Relaxed structures: TaVSn2S6TeSe

Biaxial strain was applied to TaVSn2S6TeSe in the (0001) plane. Positive strain is tensile. Indices refer to the conventional cell of the ordered crystal (P3m1). The atoms and the rest of the lattice relaxed, so that the only stress is the imposed one.

TaVSn2S6TeSe (P3m1), +0.8% biaxial strain in the (0001) plane, spin-polarized, relaxed in rVV10:
{"group": "P3m1", "cell": {"a": 3.656, "c": 24.241}, "sites": [["S", "1b", "1/3", "2/3", 0.0003], ["S", "1b", "1/3", "2/3", 0.2489], ["S", "1b", "1/3", "2/3", 0.5059], ["S", "1b", "1/3", "2/3", 0.7524], ["S", "1c", "2/3", "1/3", 0.1256], ["S", "1c", "2/3", "1/3", 0.6313], ["Se", "1a", 0, 0, 0.8776], ["Sn", "1a", 0, 0, 0.0632], ["Sn", "1a", 0, 0, 0.5688], ["Ta", "1c", "2/3", "1/3", 0.8103], ["Te", "1a", 0, 0, 0.3713], ["V", "1c", "2/3", "1/3", 0.2942]]}

TaVSn2S6TeSe (P3m1), +1.6% biaxial strain in the (0001) plane, spin-polarized, relaxed in rVV10:
{"group": "P3m1", "cell": {"a": 3.685, "c": 24.097}, "sites": [["S", "1b", "1/3", "2/3", 0.0002], ["S", "1b", "1/3", "2/3", 0.2495], ["S", "1b", "1/3", "2/3", 0.5059], ["S", "1b", "1/3", "2/3", 0.7526], ["S", "1c", "2/3", "1/3", 0.1255], ["S", "1c", "2/3", "1/3", 0.6313], ["Se", "1a", 0, 0, 0.8774], ["Sn", "1a", 0, 0, 0.0632], ["Sn", "1a", 0, 0, 0.5688], ["Ta", "1c", "2/3", "1/3", 0.8102], ["Te", "1a", 0, 0, 0.3713], ["V", "1c", "2/3", "1/3", 0.294]]}

TaVSn2S6TeSe (P3m1), +2.4% biaxial strain in the (0001) plane, spin-polarized, relaxed in rVV10:
{"group": "P3m1", "cell": {"a": 3.714, "c": 23.944}, "sites": [["S", "1b", "1/3", "2/3", 0.0003], ["S", "1b", "1/3", "2/3", 0.25], ["S", "1b", "1/3", "2/3", 0.5057], ["S", "1b", "1/3", "2/3", 0.7528], ["S", "1c", "2/3", "1/3", 0.1256], ["S", "1c", "2/3", "1/3", 0.6311], ["Se", "1a", 0, 0, 0.8773], ["Sn", "1a", 0, 0, 0.0633], ["Sn", "1a", 0, 0, 0.5686], ["Ta", "1c", "2/3", "1/3", 0.8102], ["Te", "1a", 0, 0, 0.3713], ["V", "1c", "2/3", "1/3", 0.2937]]}

TaVSn2S6TeSe (P3m1), +2.4% biaxial strain in the (0001) plane, other dimensions held, spin-polarized, relaxed in rVV10:
{"group": "P3m1", "cell": {"a": 3.714, "c": 24.386}, "sites": [["S", "1b", "1/3", "2/3", 0.0011], ["S", "1b", "1/3", "2/3", 0.2506], ["S", "1b", "1/3", "2/3", 0.5072], ["S", "1b", "1/3", "2/3", 0.7539], ["S", "1c", "2/3", "1/3", 0.1244], ["S", "1c", "2/3", "1/3", 0.6305], ["Se", "1a", 0, 0, 0.8764], ["Sn", "1a", 0, 0, 0.063], ["Sn", "1a", 0, 0, 0.569], ["Ta", "1c", "2/3", "1/3", 0.8103], ["Te", "1a", 0, 0, 0.37], ["V", "1c", "2/3", "1/3", 0.2936]]}
